TiVN (P3m1)

The starting structure is a calculated one from the Alexandria database (agm001259807).

Method
The geometry is from r2SCAN (our DFT code, 500 eV cutoff) under symmetry constraints. Values from the hybrid HSE06 (our DFT code) follow a separate relaxation.

Computing times, on virtual CPUs of a shared AMD EPYC server
Method | k-points | One run
r2SCAN (our DFT code) | 15×15×8 | 34 s on 1 CPU
r2SCAN+SOC (our DFT code) | 15×15×8 | 71 s on 1 CPU
HSE06 (our DFT code) | 12×12×7 | 45 s on 2 CPUs
RPA@r2SCAN (VASP) | n/a | not given
PBEsol+DMFT (w2dynamics) | 24×24×14 | not given
One run is the wall time to compute the 3-atom cell from scratch, at fixed geometry with those k-points, plus any analysis of its bands, orbitals and charges, which differs between methods. The RPA's time for a cell covers about twenty starts of its program, on the primitive cell and several k-meshes, which count as one run. DMFT's k-points and times are for primitive cells, which can have fewer atoms, and one run covers its bands and all the iterations of its loop.

The plasma energy is the unscreened one, from the bands' slopes on the Fermi surface, which was sampled on a fine grid of its own, and not on the k-mesh. It is not the plasmon's energy, which is shifted by transitions between bands. Among metals that have been measured, Drude fits to optical data mostly come within 10% of such values for simple and noble metals. They are up to about 40% lower for transition metals and their compounds, and lower still for strongly correlated ones. The mean over directions is a root mean square. The resistivity is only the part that phonons cause in a perfect, ordered crystal, by the Boltzmann equation with harmonic phonons and no thermal expansion. In tests, half of 74 compounds measured 1.1 to 2 times r2SCAN's value, or 1.2 to 2.1 times PBEsol's, in part from their defects. A quarter measured more, carbides often several times as much, and a few about a third less than was computed. The mean over directions is the inverse of the mean conductivity, and is near a polycrystal's value. HSE06 tends to make a metal's bands too wide and its moments too large, so a GGA is often nearer to measurement.

Structure
The crystal is trigonal (P3m1). Its primitive cell in JSON:
{"lattice_angstrom": [[2.911, 0.0, 0.0], [-1.4555, 2.521, 0.0], [0.0, 0.0, 4.6079]], "species": ["N", "Ti", "V"], "fractional": [[0.6667, 0.3333, 0.7409], [0.0, 0.0, 0.0009], [0.3333, 0.6667, 0.497]]}

Stability
At 0 K, r2SCAN finds no imaginary vibration in a supercell of 225 atoms. The RPA's numerical error is about 5 meV per atom in a crystal with a clear gap and 15 in one without, or at times three times that, so it doesn't resolve smaller differences. In RPA@r2SCAN (VASP), at the r2SCAN geometry, this crystal's formation energy from the elements is −1.135 eV/atom.

Properties
Method | Formation energy (eV/atom) | Volume per atom (Å³) | Resistivity from phonons at 300 K (mean over directions), in μΩ cm | Drude plasma energy (mean over directions), in eV
r2SCAN | −1.262 | 11.27 | 37.6 | 2.40
HSE06 | −1.239 | 11.04 | n/a | n/a

It has no band gap in r2SCAN, and the states at the Fermi level are mainly V d and Ti d. It has none in HSE06 either. Dynamical mean-field theory (PBEsol+DMFT in w2dynamics; U = 4.6 eV and J = 0.57 eV on Ti d; U = 5.8 eV and J = 0.64 eV on V d; a static U of 6 eV on N p) describes the paramagnet at 600 K. Such results depend on U and J, and some true Mott insulators stay metals. The paramagnet is a Fermi liquid. It has a mass enhancement of 1.3 and no large unscreened d moment.